Relaxed structures: Mo2S3Se

In Mo2S3Se, every Mo atom was replaced by Hf, W or Re. Each began in the structure of Mo2S3Se, and the atoms and the lattice relaxed within its symmetry.

Hf2S3Se (P3m1), relaxed in PBE+D3(BJ) (GPAW):
{"group": "P3m1", "cell": {"a": 3.541, "c": 12.227}, "sites": [["Hf", "1b", "1/3", "2/3", 0.7472], ["Hf", "1c", "2/3", "1/3", 0.2591], ["S", "1b", "1/3", "2/3", 0.3829], ["S", "1c", "2/3", "1/3", 0.6198], ["S", "1c", "2/3", "1/3", 0.8745], ["Se", "1b", "1/3", "2/3", 0.1165]]}

Hf2S3Se (P3m1), held on the lattice of Mo2S3Se, relaxed in PBE+D3(BJ) (GPAW):
{"group": "P3m1", "cell": {"a": 3.179, "c": 12.221}, "sites": [["Hf", "1b", "1/3", "2/3", 0.7453], ["Hf", "1c", "2/3", "1/3", 0.2635], ["S", "1b", "1/3", "2/3", 0.3959], ["S", "1c", "2/3", "1/3", 0.6097], ["S", "1c", "2/3", "1/3", 0.881], ["Se", "1b", "1/3", "2/3", 0.1046]]}
